Relaxed structures: AsS2

In AsS2, every S atom was replaced by O, Se or Te. Each began in the structure of AsS2, and the atoms and the lattice relaxed within its symmetry.

AsO2 (P21), relaxed in r2SCAN+D3(BJ):
{"group": "P2_1", "cell": {"a": 5.871, "b": 8.874, "c": 7.246, "beta": 109.85}, "sites": [["As", "2a", 0.0131, 0.509, 0.3419], ["As", "2a", 0.1142, 0.9956, 0.1854], ["As", "2a", 0.3196, 0.8023, 0.9938], ["As", "2a", 0.4487, 0.7942, 0.5243], ["O", "2a", 0.096, 0.7972, 0.1215], ["O", "2a", 0.1196, 0.8301, 0.7436], ["O", "2a", 0.2, 0.4405, 0.584], ["O", "2a", 0.2477, 0.5045, 0.225], ["O", "2a", 0.3162, 0.9729, 0.4365], ["O", "2a", 0.3166, 0.2947, 0.5886], ["O", "2a", 0.3354, 0.0012, 0.0595], ["O", "2a", 0.3653, 0.3589, 0.2324]]}

AsO2 (P21), relaxed in rVV10:
{"group": "P2_1", "cell": {"a": 5.933, "b": 8.629, "c": 7.152, "beta": 108.18}, "sites": [["As", "2a", 0.0051, 0.5121, 0.3549], ["As", "2a", 0.1161, 0.0057, 0.1702], ["As", "2a", 0.3279, 0.7954, 0.975], ["As", "2a", 0.4462, 0.7902, 0.5005], ["O", "2a", 0.1033, 0.7944, 0.1157], ["O", "2a", 0.1235, 0.8199, 0.7174], ["O", "2a", 0.1969, 0.4518, 0.609], ["O", "2a", 0.2419, 0.4975, 0.2252], ["O", "2a", 0.3169, 0.2982, 0.6243], ["O", "2a", 0.3233, 0.985, 0.4276], ["O", "2a", 0.3362, 0.007, 0.03], ["O", "2a", 0.3608, 0.3437, 0.2439]]}

AsSe2 (P21), relaxed in r2SCAN+D3(BJ):
{"group": "P2_1", "cell": {"a": 7.506, "b": 10.447, "c": 8.161, "beta": 105.79}, "sites": [["As", "2a", 0.0413, 0.5049, 0.3787], ["As", "2a", 0.0977, 0.0127, 0.1576], ["As", "2a", 0.26, 0.7885, 0.9319], ["As", "2a", 0.3896, 0.7943, 0.468], ["Se", "2a", 0.034, 0.7839, 0.6501], ["Se", "2a", 0.0422, 0.7878, 0.1139], ["Se", "2a", 0.2466, 0.4884, 0.6692], ["Se", "2a", 0.2723, 0.5151, 0.212], ["Se", "2a", 0.3067, 0.0136, 0.9703], ["Se", "2a", 0.3115, 0.0152, 0.4426], ["Se", "2a", 0.3821, 0.2853, 0.6984], ["Se", "2a", 0.4093, 0.3114, 0.2394]]}

AsSe2 (P21), relaxed in rVV10:
{"group": "P2_1", "cell": {"a": 7.526, "b": 10.555, "c": 8.202, "beta": 105.79}, "sites": [["As", "2a", 0.0288, 0.5047, 0.3773], ["As", "2a", 0.0849, 0.0119, 0.1575], ["As", "2a", 0.2795, 0.7904, 0.9383], ["As", "2a", 0.3817, 0.793, 0.4687], ["Se", "2a", 0.0378, 0.7789, 0.6503], ["Se", "2a", 0.0438, 0.7824, 0.1176], ["Se", "2a", 0.2503, 0.4926, 0.6742], ["Se", "2a", 0.27, 0.5165, 0.2061], ["Se", "2a", 0.3049, 0.0202, 0.9677], ["Se", "2a", 0.3109, 0.0188, 0.4472], ["Se", "2a", 0.3836, 0.2847, 0.7051], ["Se", "2a", 0.4026, 0.3069, 0.2329]]}
